Relaxed structures: Li5HF4

Biaxial strain was applied to Li5HF4 in the (0001) plane. Positive strain is tensile. Indices refer to the conventional cell of the ordered crystal (R-3m). On the cubic axes of the simpler crystal in which H and F aren't told apart, (0001) is of the type {111}. The atoms and the rest of the lattice relaxed, so that the only stress is the imposed one.

Li5HF4 (R-3m), +1% biaxial strain in the (0001) plane, relaxed in r2SCAN:
{"group": "R-3m", "cell": {"a": 2.851, "c": 34.582}, "sites": [["F", "6c", 0, 0, 0.0995], ["F", "6c", 0, 0, 0.3002], ["H", "3b", 0, 0, 0.5], ["Li", "3a", 0, 0, 0], ["Li", "6c", 0, 0, 0.2007], ["Li", "6c", 0, 0, 0.3997]]}

Li5HF4 (R-3m), +1% biaxial strain in the (0001) plane, relaxed in PBEsol:
{"group": "R-3m", "cell": {"a": 2.86, "c": 34.674}, "sites": [["F", "6c", 0, 0, 0.0997], ["F", "6c", 0, 0, 0.3001], ["H", "3b", 0, 0, 0.5], ["Li", "3a", 0, 0, 0], ["Li", "6c", 0, 0, 0.2005], ["Li", "6c", 0, 0, 0.3998]]}

Li5HF4 (R-3m), +1% biaxial strain in the (0001) plane, relaxed in r2SCAN+rVV10:
{"group": "R-3m", "cell": {"a": 2.84, "c": 34.454}, "sites": [["F", "6c", 0, 0, 0.0994], ["F", "6c", 0, 0, 0.3002], ["H", "3b", 0, 0, 0.5], ["Li", "3a", 0, 0, 0], ["Li", "6c", 0, 0, 0.2007], ["Li", "6c", 0, 0, 0.3996]]}

Li5HF4 (R-3m), +2% biaxial strain in the (0001) plane, relaxed in r2SCAN:
{"group": "R-3m", "cell": {"a": 2.879, "c": 34.473}, "sites": [["F", "6c", 0, 0, 0.0994], ["F", "6c", 0, 0, 0.3002], ["H", "3b", 0, 0, 0.5], ["Li", "3a", 0, 0, 0], ["Li", "6c", 0, 0, 0.2008], ["Li", "6c", 0, 0, 0.3996]]}

Li5HF4 (R-3m), +2% biaxial strain in the (0001) plane, relaxed in PBEsol:
{"group": "R-3m", "cell": {"a": 2.888, "c": 34.556}, "sites": [["F", "6c", 0, 0, 0.0996], ["F", "6c", 0, 0, 0.3001], ["H", "3b", 0, 0, 0.5], ["Li", "3a", 0, 0, 0], ["Li", "6c", 0, 0, 0.2006], ["Li", "6c", 0, 0, 0.3998]]}

Li5HF4 (R-3m), +2% biaxial strain in the (0001) plane, relaxed in r2SCAN+rVV10:
{"group": "R-3m", "cell": {"a": 2.868, "c": 34.34}, "sites": [["F", "6c", 0, 0, 0.0993], ["F", "6c", 0, 0, 0.3002], ["H", "3b", 0, 0, 0.5], ["Li", "3a", 0, 0, 0], ["Li", "6c", 0, 0, 0.2008], ["Li", "6c", 0, 0, 0.3996]]}

Li5HF4 (R-3m), +3% biaxial strain in the (0001) plane, relaxed in r2SCAN:
{"group": "R-3m", "cell": {"a": 2.907, "c": 34.362}, "sites": [["F", "6c", 0, 0, 0.0993], ["F", "6c", 0, 0, 0.3002], ["H", "3b", 0, 0, 0.5], ["Li", "3a", 0, 0, 0], ["Li", "6c", 0, 0, 0.2009], ["Li", "6c", 0, 0, 0.3996]]}

Li5HF4 (R-3m), +3% biaxial strain in the (0001) plane, relaxed in r2SCAN+rVV10:
{"group": "R-3m", "cell": {"a": 2.896, "c": 34.226}, "sites": [["F", "6c", 0, 0, 0.0993], ["F", "6c", 0, 0, 0.3002], ["H", "3b", 0, 0, 0.5], ["Li", "3a", 0, 0, 0], ["Li", "6c", 0, 0, 0.2009], ["Li", "6c", 0, 0, 0.3995]]}

Li5HF4 (R-3m), +3% biaxial strain in the (0001) plane, other dimensions held, relaxed in r2SCAN:
{"group": "R-3m", "cell": {"a": 2.907, "c": 34.688}, "sites": [["F", "6c", 0, 0, 0.0992], ["F", "6c", 0, 0, 0.3002], ["H", "3b", 0, 0, 0.5], ["Li", "3a", 0, 0, 0], ["Li", "6c", 0, 0, 0.201], ["Li", "6c", 0, 0, 0.3995]]}

Li5HF4 (R-3m), +3% biaxial strain in the (0001) plane, other dimensions held, relaxed in PBEsol:
{"group": "R-3m", "cell": {"a": 2.917, "c": 34.789}, "sites": [["F", "6c", 0, 0, 0.0995], ["F", "6c", 0, 0, 0.3002], ["H", "3b", 0, 0, 0.5], ["Li", "3a", 0, 0, 0], ["Li", "6c", 0, 0, 0.2008], ["Li", "6c", 0, 0, 0.3997]]}

Li5HF4 (R-3m), +3% biaxial strain in the (0001) plane, other dimensions held, relaxed in r2SCAN+rVV10:
{"group": "R-3m", "cell": {"a": 2.896, "c": 34.564}, "sites": [["F", "6c", 0, 0, 0.0992], ["F", "6c", 0, 0, 0.3003], ["H", "3b", 0, 0, 0.5], ["Li", "3a", 0, 0, 0], ["Li", "6c", 0, 0, 0.201], ["Li", "6c", 0, 0, 0.3995]]}
